Relaxed structures: TiN

The crystal structure of TiN was changed from rocksalt to WC type or zinc blende. The composition was held, and the atoms and the lattice relaxed within each structure's symmetry.

TiN (P-6m2), spin-polarized, relaxed in PBEsol (VASP):
{"group": "P-6m2", "cell": {"a": 2.872, "c": 2.675}, "sites": [["N", "1d", "1/3", "2/3", 0.5], ["Ti", "1a", 0, 0, 0]]}

TiN (F-43m), relaxed in PBEsol (VASP):
{"group": "F-43m", "cell": {"a": 4.553}, "sites": [["N", "4d", 0.25, 0.25, 0.75], ["Ti", "4a", 0, 0, 0]]}
